Relaxed structures: Ga2O3

A uniaxial stress strained Ga2O3 along [100]. Positive strain is tensile. The atoms and the rest of the lattice relaxed, so that the only stress is the imposed one.

Ga2O3 (Pnma), relaxed in r2SCAN+D3(BJ) (VASP):
{"group": "Pnma", "cell": {"a": 5.562, "b": 2.916, "c": 13.952}, "sites": [["Ga", "4c", 0.2039, 0.25, 0.1276], ["Ga", "4c", 0.2089, 0.75, 0.3479], ["O", "4c", 0.1086, 0.25, 0.5967], ["O", "4c", 0.1147, 0.75, 0.9124], ["O", "4c", 0.1464, 0.25, 0.2594]]}

Ga2O3 (Pnma), relaxed in rev-vdW-DF2 (VASP):
{"group": "Pnma", "cell": {"a": 5.595, "b": 2.943, "c": 14.119}, "sites": [["Ga", "4c", 0.2038, 0.25, 0.1284], ["Ga", "4c", 0.2088, 0.75, 0.3474], ["O", "4c", 0.1096, 0.25, 0.5968], ["O", "4c", 0.1149, 0.75, 0.9122], ["O", "4c", 0.1452, 0.25, 0.2597]]}

Ga2O3 (Pnma), +0.75% uniaxial strain along [100], relaxed in r2SCAN+D3(BJ) (VASP):
{"group": "Pnma", "cell": {"a": 5.605, "b": 2.911, "c": 13.906}, "sites": [["Ga", "4c", 0.1983, 0.25, 0.1272], ["Ga", "4c", 0.203, 0.75, 0.3483], ["O", "4c", 0.1138, 0.25, 0.5967], ["O", "4c", 0.1189, 0.75, 0.9125], ["O", "4c", 0.1418, 0.25, 0.2595]]}

Ga2O3 (Pnma), +0.75% uniaxial strain along [100], relaxed in rev-vdW-DF2 (VASP):
{"group": "Pnma", "cell": {"a": 5.638, "b": 2.939, "c": 14.086}, "sites": [["Ga", "4c", 0.2015, 0.25, 0.1282], ["Ga", "4c", 0.2065, 0.75, 0.3477], ["O", "4c", 0.1116, 0.25, 0.597], ["O", "4c", 0.1159, 0.75, 0.9121], ["O", "4c", 0.1437, 0.25, 0.2597]]}

Ga2O3 (Pnma), +1.5% uniaxial strain along [100], relaxed in r2SCAN+D3(BJ) (VASP):
{"group": "Pnma", "cell": {"a": 5.647, "b": 2.907, "c": 13.861}, "sites": [["Ga", "4c", 0.1971, 0.25, 0.1268], ["Ga", "4c", 0.2021, 0.75, 0.3485], ["O", "4c", 0.1145, 0.25, 0.5968], ["O", "4c", 0.1188, 0.75, 0.9126], ["O", "4c", 0.1416, 0.25, 0.2595]]}

Ga2O3 (Pnma), +1.5% uniaxial strain along [100], relaxed in rev-vdW-DF2 (VASP):
{"group": "Pnma", "cell": {"a": 5.679, "b": 2.935, "c": 14.041}, "sites": [["Ga", "4c", 0.1994, 0.25, 0.1278], ["Ga", "4c", 0.2043, 0.75, 0.348], ["O", "4c", 0.1134, 0.25, 0.5971], ["O", "4c", 0.1169, 0.75, 0.9122], ["O", "4c", 0.1422, 0.25, 0.2598]]}

Ga2O3 (Pnma), +2.25% uniaxial strain along [100], relaxed in r2SCAN+D3(BJ) (VASP):
{"group": "Pnma", "cell": {"a": 5.689, "b": 2.904, "c": 13.822}, "sites": [["Ga", "4c", 0.1963, 0.25, 0.1263], ["Ga", "4c", 0.2014, 0.75, 0.3486], ["O", "4c", 0.1149, 0.25, 0.5969], ["O", "4c", 0.1186, 0.75, 0.9126], ["O", "4c", 0.1416, 0.25, 0.2595]]}

Ga2O3 (Pnma), +2.25% uniaxial strain along [100], relaxed in rev-vdW-DF2 (VASP):
{"group": "Pnma", "cell": {"a": 5.721, "b": 2.931, "c": 13.998}, "sites": [["Ga", "4c", 0.1978, 0.25, 0.1275], ["Ga", "4c", 0.2027, 0.75, 0.3483], ["O", "4c", 0.1149, 0.25, 0.5971], ["O", "4c", 0.1173, 0.75, 0.9123], ["O", "4c", 0.1412, 0.25, 0.2599]]}

Ga2O3 (Pnma), +2.25% uniaxial strain along [100], other dimensions held, relaxed in r2SCAN+D3(BJ) (VASP):
{"group": "Pnma", "cell": {"a": 5.689, "b": 2.915, "c": 13.963}, "sites": [["Ga", "4c", 0.1974, 0.25, 0.1281], ["Ga", "4c", 0.2024, 0.75, 0.3483], ["O", "4c", 0.1149, 0.25, 0.5984], ["O", "4c", 0.1171, 0.75, 0.9112], ["O", "4c", 0.1426, 0.25, 0.26]]}

Ga2O3 (Pnma), +2.25% uniaxial strain along [100], other dimensions held, relaxed in rev-vdW-DF2 (VASP):
{"group": "Pnma", "cell": {"a": 5.721, "b": 2.943, "c": 14.132}, "sites": [["Ga", "4c", 0.1971, 0.25, 0.1291], ["Ga", "4c", 0.2021, 0.75, 0.3479], ["O", "4c", 0.1166, 0.25, 0.5986], ["O", "4c", 0.1177, 0.75, 0.9109], ["O", "4c", 0.1403, 0.25, 0.2603]]}
